Relaxed structures: La3Tl3Se2STe3

In La3Tl3Se2STe3, every La atom was replaced by Ce, Nd or Bi. Each began in the structure of La3Tl3Se2STe3, and the atoms and the lattice relaxed within its symmetry.

La3Tl3Se2STe3 (Cm), relaxed in PBEsol (our DFT code):
{"group": "Cm", "cell": {"a": 7.701, "b": 13.34, "c": 8.111, "beta": 108.49}, "sites": [["La", "2a", 0.1696, 0, 0.5258], ["La", "4b", 0.1795, 0.3362, 0.5291], ["S", "2a", 0.4001, 0.5, 0.6959], ["Se", "4b", 0.406, 0.1659, 0.7192], ["Te", "2a", 0.4246, 0, 0.2759], ["Te", "4b", 0.4256, 0.3306, 0.276], ["Tl", "2a", 0.1698, 0.5, 0.0042], ["Tl", "4b", 0.1654, 0.1652, 0.0005]]}

La3Tl3Se2STe3 (Cm), relaxed in LDA (VASP):
{"group": "Cm", "cell": {"a": 7.634, "b": 13.225, "c": 7.98, "beta": 108.64}, "sites": [["La", "2a", 0.1635, 0, 0.474], ["La", "4b", 0.1536, 0.3361, 0.4699], ["S", "2a", 0.4314, 0, 0.2995], ["Se", "4b", 0.4262, 0.3342, 0.2771], ["Te", "2a", 0.409, 0.5, 0.7266], ["Te", "4b", 0.4088, 0.1696, 0.7264], ["Tl", "2a", 0.1631, 0.5, 0.9982], ["Tl", "4b", 0.1693, 0.1646, 0.0018]]}

La3Tl3Se2STe3 (Cm), relaxed in OFR2 (VASP):
{"group": "Cm", "cell": {"a": 7.717, "b": 13.367, "c": 8.154, "beta": 108.42}, "sites": [["La", "2a", 0.1697, 0, 0.5258], ["La", "4b", 0.1791, 0.3361, 0.5281], ["S", "2a", 0.3997, 0.5, 0.6959], ["Se", "4b", 0.4059, 0.1661, 0.7184], ["Te", "2a", 0.425, 0, 0.2774], ["Te", "4b", 0.4262, 0.3308, 0.2774], ["Tl", "2a", 0.1698, 0.5, 0.0035], ["Tl", "4b", 0.1653, 0.1651, 0.0006]]}

La3Tl3Se2STe3 (Cm), relaxed in sX-LDA (VASP):
{"group": "Cm", "cell": {"a": 7.703, "b": 13.329, "c": 8.144, "beta": 108.44}, "sites": [["La", "2a", 0.1636, 0, 0.4746], ["La", "4b", 0.1543, 0.3361, 0.4718], ["S", "2a", 0.4329, 0, 0.3031], ["Se", "4b", 0.4273, 0.334, 0.2812], ["Te", "2a", 0.4084, 0.5, 0.7233], ["Te", "4b", 0.4076, 0.1692, 0.7233], ["Tl", "2a", 0.1635, 0.5, 0.9962], ["Tl", "4b", 0.1681, 0.165, 0.9994]]}

La3Tl3Se2STe3 (Cm), relaxed in HSE06 (our DFT code):
{"group": "Cm", "cell": {"a": 7.814, "b": 13.535, "c": 8.349, "beta": 108.22}, "sites": [["La", "2a", 0.1691, 0, 0.5253], ["La", "4b", 0.1788, 0.3364, 0.5267], ["S", "2a", 0.3966, 0.5, 0.687], ["Se", "4b", 0.4039, 0.1663, 0.7118], ["Te", "2a", 0.4248, 0, 0.2795], ["Te", "4b", 0.4272, 0.3311, 0.2794], ["Tl", "2a", 0.1691, 0.5, 0.0106], ["Tl", "4b", 0.1689, 0.1666, 0.0066]]}

Ce3Tl3Se2STe3 (Cm), spin-polarized, relaxed in HSE06 (our DFT code):
{"group": "Cm", "cell": {"a": 7.736, "b": 13.391, "c": 8.347, "beta": 108.04}, "sites": [["Ce", "2a", 0.1647, 0, 0.4755], ["Ce", "4b", 0.1546, 0.3364, 0.4735], ["S", "2a", 0.4367, 0, 0.3134], ["Se", "4b", 0.4298, 0.3338, 0.289], ["Te", "2a", 0.4074, 0.5, 0.7181], ["Te", "4b", 0.4055, 0.1691, 0.7182], ["Tl", "2a", 0.1638, 0.5, 0.9907], ["Tl", "4b", 0.1654, 0.1661, 0.9948]]}

Bi3Tl3Se2STe3 (Cm), relaxed in LDA (VASP):
{"group": "Cm", "cell": {"a": 7.477, "b": 12.94, "c": 7.814, "beta": 108.58}, "sites": [["Bi", "2a", 0.1692, 0, 0.5218], ["Bi", "4b", 0.1773, 0.3357, 0.5247], ["S", "2a", 0.4098, 0.5, 0.7262], ["Se", "4b", 0.4131, 0.1656, 0.7418], ["Te", "2a", 0.4263, 0, 0.2793], ["Te", "4b", 0.4266, 0.3301, 0.2796], ["Tl", "2a", 0.1717, 0.5, 0.9791], ["Tl", "4b", 0.153, 0.1615, 0.9763]]}

Bi3Tl3Se2STe3 (Cm), relaxed in OFR2 (VASP):
{"group": "Cm", "cell": {"a": 7.514, "b": 13.013, "c": 8.043, "beta": 108.16}, "sites": [["Bi", "2a", 0.1691, 0, 0.5217], ["Bi", "4b", 0.1772, 0.3358, 0.5242], ["S", "2a", 0.4081, 0.5, 0.7186], ["Se", "4b", 0.411, 0.1655, 0.7359], ["Te", "2a", 0.4294, 0, 0.2871], ["Te", "4b", 0.4291, 0.3302, 0.2877], ["Tl", "2a", 0.1709, 0.5, 0.9779], ["Tl", "4b", 0.1526, 0.1616, 0.9752]]}

Bi3Tl3Se2STe3 (Cm), relaxed in r2SCAN (GPAW):
{"group": "Cm", "cell": {"a": 7.581, "b": 13.132, "c": 8.203, "beta": 107.98}, "sites": [["Bi", "2a", 0.1642, 0, 0.4778], ["Bi", "4b", 0.1566, 0.3357, 0.4767], ["S", "2a", 0.4253, 0, 0.2827], ["Se", "4b", 0.4222, 0.3345, 0.2638], ["Te", "2a", 0.4022, 0.5, 0.7074], ["Te", "4b", 0.4025, 0.1695, 0.7068], ["Tl", "2a", 0.1631, 0.5, 0.0272], ["Tl", "4b", 0.1827, 0.1611, 0.0295]]}

Bi3Tl3Se2STe3 (Cm), relaxed in sX-LDA (VASP):
{"group": "Cm", "cell": {"a": 7.488, "b": 12.968, "c": 7.993, "beta": 108.23}, "sites": [["Bi", "2a", 0.1646, 0, 0.4778], ["Bi", "4b", 0.1563, 0.3359, 0.4761], ["S", "2a", 0.4251, 0, 0.2824], ["Se", "4b", 0.4227, 0.3345, 0.2657], ["Te", "2a", 0.4042, 0.5, 0.7137], ["Te", "4b", 0.4047, 0.1698, 0.7132], ["Tl", "2a", 0.1632, 0.5, 0.0199], ["Tl", "4b", 0.1792, 0.1621, 0.0224]]}

Bi3Tl3Se2STe3 (Cm), relaxed in HSE06 (our DFT code):
{"group": "Cm", "cell": {"a": 7.561, "b": 13.1, "c": 8.233, "beta": 107.81}, "sites": [["Bi", "2a", 0.1682, 0, 0.5232], ["Bi", "4b", 0.177, 0.3361, 0.5233], ["S", "2a", 0.4075, 0.5, 0.7135], ["Se", "4b", 0.4099, 0.1654, 0.7323], ["Te", "2a", 0.4319, 0, 0.2948], ["Te", "4b", 0.4319, 0.3304, 0.2953], ["Tl", "2a", 0.168, 0.5, 0.9746], ["Tl", "4b", 0.1519, 0.1619, 0.9717]]}
